Relaxed structures: SrZrO3

Biaxial strain was applied to SrZrO3 in the (100) plane. Positive strain is tensile. The atoms and the rest of the lattice relaxed, so that the only stress is the imposed one.

SrZrO3 (Pnma), relaxed in HSE06:
{"group": "Pnma", "cell": {"a": 5.826, "b": 8.191, "c": 5.779}, "sites": [["O", "4c", 0.0184, 0.75, 0.0733], ["O", "8d", 0.2154, 0.5386, 0.7152], ["Sr", "4c", 0.0296, 0.25, 0.4934], ["Zr", "4a", 0, 0, 0]]}

SrZrO3 (Pnma), +1% biaxial strain in the (100) plane, relaxed in HSE06:
{"group": "Pnma", "cell": {"a": 5.784, "b": 8.273, "c": 5.837}, "sites": [["O", "4c", 0.0165, 0.75, 0.07], ["O", "8d", 0.2148, 0.5369, 0.7153], ["Sr", "4c", 0.0256, 0.25, 0.4951], ["Zr", "4a", 0, 0, 0]]}

SrZrO3 (Pnma), +1% biaxial strain in the (100) plane, relaxed in PBEsol:
{"group": "Pnma", "cell": {"a": 5.771, "b": 8.243, "c": 5.815}, "sites": [["O", "4c", 0.0185, 0.75, 0.0748], ["O", "8d", 0.2133, 0.5398, 0.714], ["Sr", "4c", 0.029, 0.25, 0.4939], ["Zr", "4a", 0, 0, 0]]}

SrZrO3 (Pnma), +1% biaxial strain in the (100) plane, relaxed in r2SCAN:
{"group": "Pnma", "cell": {"a": 5.796, "b": 8.291, "c": 5.852}, "sites": [["O", "4c", 0.0167, 0.75, 0.0713], ["O", "8d", 0.2141, 0.5377, 0.7147], ["Sr", "4c", 0.0264, 0.25, 0.495], ["Zr", "4a", 0, 0, 0]]}

SrZrO3 (Pnma), +2% biaxial strain in the (100) plane, relaxed in HSE06:
{"group": "Pnma", "cell": {"a": 5.74, "b": 8.355, "c": 5.894}, "sites": [["O", "4c", 0.0146, 0.75, 0.0659], ["O", "8d", 0.213, 0.5345, 0.7143], ["Sr", "4c", 0.0215, 0.25, 0.4975], ["Zr", "4a", 0, 0, 0]]}

SrZrO3 (Pnma), +2% biaxial strain in the (100) plane, relaxed in PBEsol:
{"group": "Pnma", "cell": {"a": 5.726, "b": 8.325, "c": 5.873}, "sites": [["O", "4c", 0.0166, 0.75, 0.0708], ["O", "8d", 0.2115, 0.5375, 0.713], ["Sr", "4c", 0.0248, 0.25, 0.4963], ["Zr", "4a", 0, 0, 0]]}

SrZrO3 (Pnma), +2% biaxial strain in the (100) plane, relaxed in r2SCAN:
{"group": "Pnma", "cell": {"a": 5.752, "b": 8.373, "c": 5.91}, "sites": [["O", "4c", 0.0148, 0.75, 0.0673], ["O", "8d", 0.2122, 0.5352, 0.7136], ["Sr", "4c", 0.0224, 0.25, 0.4974], ["Zr", "4a", 0, 0, 0]]}

SrZrO3 (Pnma), +3% biaxial strain in the (100) plane, relaxed in HSE06:
{"group": "Pnma", "cell": {"a": 5.696, "b": 8.437, "c": 5.952}, "sites": [["O", "4c", 0.0126, 0.75, 0.0604], ["O", "8d", 0.2097, 0.5309, 0.7118], ["Sr", "4c", 0.017, 0.25, 0.5008], ["Zr", "4a", 0, 0, 0]]}

SrZrO3 (Pnma), +3% biaxial strain in the (100) plane, relaxed in PBEsol:
{"group": "Pnma", "cell": {"a": 5.679, "b": 8.406, "c": 5.93}, "sites": [["O", "4c", 0.0144, 0.75, 0.0654], ["O", "8d", 0.2079, 0.5339, 0.7103], ["Sr", "4c", 0.0201, 0.25, 0.5], ["Zr", "4a", 0, 0, 0]]}

SrZrO3 (Pnma), +3% biaxial strain in the (100) plane, relaxed in r2SCAN:
{"group": "Pnma", "cell": {"a": 5.706, "b": 8.456, "c": 5.968}, "sites": [["O", "4c", 0.0128, 0.75, 0.0618], ["O", "8d", 0.2087, 0.5316, 0.711], ["Sr", "4c", 0.0179, 0.25, 0.5009], ["Zr", "4a", 0, 0, 0]]}

SrZrO3 (Pnma), +3% biaxial strain in the (100) plane, other dimensions held, relaxed in HSE06:
{"group": "Pnma", "cell": {"a": 5.826, "b": 8.437, "c": 5.952}, "sites": [["O", "4c", 0.0144, 0.75, 0.0631], ["O", "8d", 0.217, 0.5332, 0.7179], ["Sr", "4c", 0.0208, 0.25, 0.4966], ["Zr", "4a", 0, 0, 0]]}

SrZrO3 (Pnma), +3% biaxial strain in the (100) plane, other dimensions held, relaxed in PBEsol:
{"group": "Pnma", "cell": {"a": 5.815, "b": 8.406, "c": 5.93}, "sites": [["O", "4c", 0.0167, 0.75, 0.0684], ["O", "8d", 0.2159, 0.5365, 0.7169], ["Sr", "4c", 0.0244, 0.25, 0.495], ["Zr", "4a", 0, 0, 0]]}

SrZrO3 (Pnma), +3% biaxial strain in the (100) plane, other dimensions held, relaxed in r2SCAN:
{"group": "Pnma", "cell": {"a": 5.84, "b": 8.456, "c": 5.968}, "sites": [["O", "4c", 0.0147, 0.75, 0.0647], ["O", "8d", 0.2163, 0.5342, 0.7173], ["Sr", "4c", 0.0216, 0.25, 0.4963], ["Zr", "4a", 0, 0, 0]]}
